Relaxed structures: CO2

In CO2, every O atom was replaced by S, Se or Te. Each began in the structure of CO2, and the atoms and the lattice relaxed within its symmetry.

CO2 (P42/mnm), relaxed in vdW-DF-cx (VASP):
{"group": "P4_2/mnm", "cell": {"a": 4.416, "c": 4.882}, "sites": [["C", "2b", 0, 0, 0.5], ["O", "4g", 0.1882, 0.1882, 0.5]]}

CO2 (P42/mnm), relaxed in r2SCAN+rVV10+SOC (our DFT code):
{"group": "P4_2/mnm", "cell": {"a": 4.191, "c": 4.603}, "sites": [["C", "2b", 0, 0, 0.5], ["O", "4g", 0.1958, 0.1958, 0.5]]}

CS2 (P42/mnm), relaxed in vdW-DF-cx (VASP):
{"group": "P4_2/mnm", "cell": {"a": 5.254, "c": 5.96}, "sites": [["C", "2b", 0, 0, 0.5], ["S", "4g", 0.2095, 0.2095, 0.5]]}

CS2 (P42/mnm), relaxed in r2SCAN+rVV10+SOC (our DFT code):
{"group": "P4_2/mnm", "cell": {"a": 5.238, "c": 5.771}, "sites": [["C", "2b", 0, 0, 0.5], ["S", "4g", 0.2095, 0.2095, 0.5]]}

CSe2 (P42/mnm), relaxed in vdW-DF-cx (VASP):
{"group": "P4_2/mnm", "cell": {"a": 5.534, "c": 5.9}, "sites": [["C", "2b", 0, 0, 0.5], ["Se", "4g", 0.2181, 0.2181, 0.5]]}

CSe2 (P42/mnm), relaxed in r2SCAN+rVV10+SOC (our DFT code):
{"group": "P4_2/mnm", "cell": {"a": 5.547, "c": 5.845}, "sites": [["C", "2b", 0, 0, 0.5], ["Se", "4g", 0.2156, 0.2156, 0.5]]}

CTe2 (P42/mnm), unstable to distortion according to a learned potential, relaxed in vdW-DF-cx (VASP):
{"group": "P4_2/mnm", "cell": {"a": 6.679, "c": 4.508}, "sites": [["C", "2b", 0, 0, 0.5], ["Te", "4g", 0.2037, 0.2037, 0.5]]}

CTe2 (P42/mnm), unstable to distortion according to a learned potential, relaxed in r2SCAN+rVV10+SOC (our DFT code):
{"group": "P4_2/mnm", "cell": {"a": 6.839, "c": 4.569}, "sites": [["C", "2b", 0, 0, 0.5], ["Te", "4g", 0.1972, 0.1972, 0.5]]}
